Monoclinic ScCrMo4 from first principles

This crystal was built from ScWMo4 (C2/m) by replacing W by Cr.

Method
r2SCAN: meta-GGA DFT (VASP), gave the structure
PBEsol: plane-wave DFT (VASP), relaxed for itself
PET-OMat-S: machine-learned potential, relaxed for itself

Computing times, on virtual CPUs of a shared Intel Xeon server
Method | k-points | One run
r2SCAN (VASP) | 12×12×6 | not given
r2SCAN (GPAW) | 12×12×6 | 10 min on 8 CPUs
PBEsol (VASP) | 12×12×6 | not given
PET-OMat-S | n/a | under 1 s on 1 CPU
One run is the wall time to compute the 6-atom cell from scratch, at fixed geometry with those k-points, plus any analysis of its bands, orbitals and charges, which differs between methods.

The properties listed below are for a state with no moment on Cr. The density of states is a broadened average over interpolated bands, and can be 20% or more from the value at the Fermi level itself. A review of the runs doubts the formation energy from r2SCAN (VASP), as a missing or small moment may come from starting with too little spin, or none.

Structure
The crystal is monoclinic (C2/m). Its primitive cell in POSCAR format:
ScCrMo4
1.0
-1.5896 -1.5728 -4.7033
-1.5896 1.5728 -4.7033
6.3304 0 -0.0035
Sc Mo Cr
1 4 1
Direct
0 0 0
0.3301 0.3301 0.1772
0.6699 0.6699 0.8228
0.3285 0.3285 0.6533
0.6715 0.6715 0.3467
0 0 0.5

Properties
Formation energy (eV/atom): r2SCAN gives 0.190, PBEsol gives 0.117, PET-OMat-S gives 0.122
Volume per atom (Å³): r2SCAN gives 15.61, PBEsol gives 15.21, PET-OMat-S gives 15.73
Bulk modulus (GPa): PET-OMat-S gives 183
Density of states at E_F (states/eV per atom): r2SCAN gives 0.75, PBEsol gives 0.77

It has no band gap in r2SCAN, and the states at the Fermi level are mainly Mo d and Cr d.

Stability
At 0 K, PET-OMat-S finds no imaginary vibration in a supercell of 48 atoms. In r2SCAN it is unstable against its elements.